Ti10CoHg6 (P-31m)

The starting structure is that of Ti10CuSn6 (P-31m), with Cu replaced by Co, and Sn replaced by Hg.

Method
VASP relaxed the atoms and the lattice in PBE, with PBE PAW potentials (Ti_pv, Co, Hg), a 520 eV cutoff, Gaussian smearing of 0.1 eV and 4×4×5 k-points along the computed cell's own vectors. The spins are collinear and spin–orbit coupling is left out, so no moment has an orbital part. An atom's moment is the part within a sphere round it, so the atoms' moments needn't add up to the cell's.

Computing times, on virtual CPUs of a shared server
Method | k-points | Work | Runs | Total CPU time
PBE (VASP) | 4×4×5 | 1 cell of 17 atoms, relaxed | 4 | 63 min
A total includes any relaxation, mostly from another method's geometry, and further runs for band edges, spin states, other properties or references, whose cells and meshes can differ.

A machine-learned potential finds that the relaxed structure, once disturbed, distorts and gains about 30 meV per atom or more. The PBE formation energy is against the pure elements, each relaxed by the same method, and has no fitted corrections. In a test on known compounds, such values lay typically 0.05 eV per atom from measured enthalpies, and over 0.18 in one case of ten. It doesn't show whether the crystal is stable against other compounds.

Structure
The crystal is trigonal (P-31m). Its 17-atom cell in fractional coordinates:
a, b, c = 8.286, 8.286, 5.221 Å; α, β, γ = 90°, 90°, 120°
Ti 0.6667 0.3333 0.5
Ti 0.3333 0.6667 0.5
Ti 0.3333 0.6667 0
Ti 0.6667 0.3333 0
Ti 0.7702 0.7702 0.2364
Ti 0.2298 0 0.2364
Ti 0 0.2298 0.2364
Ti 0.2298 0.2298 0.7636
Ti 0.7702 0 0.7636
Ti 0 0.7702 0.7636
Co 0 0 0.5
Hg 0.3992 0.3992 0.252
Hg 0.6008 0 0.252
Hg 0 0.6008 0.252
Hg 0.6008 0.6008 0.748
Hg 0.3992 0 0.748
Hg 0 0.3992 0.748

Spin moments in μB, in the same order of atoms:
PBE: 0.00 0.00 0.00 0.00 0.00 0.00 0.00 0.00 0.00 0.00 0.00 0.00 0.00 0.00 0.00 0.00 0.00

Results
Property | Method and value
Net spin moment of the 17-atom cell | PBE gives 0.01 μB
Formation energy | PBE gives 0.011 eV/atom
Volume | PBE gives 18.26 Å³ per atom

In PBE the state given has no atom with a moment of 0.1 μB or more, and no gap or one of under 0.1 eV. Its spins started with sizes of 2.5 μB on Co. The crystal was relaxed from a start with parallel spins. No antiparallel start was tried, and one might keep its moments. The relaxation kept the symmetry of the atoms and their starting spins. Any distortions of under 0.02 Å were then averaged out.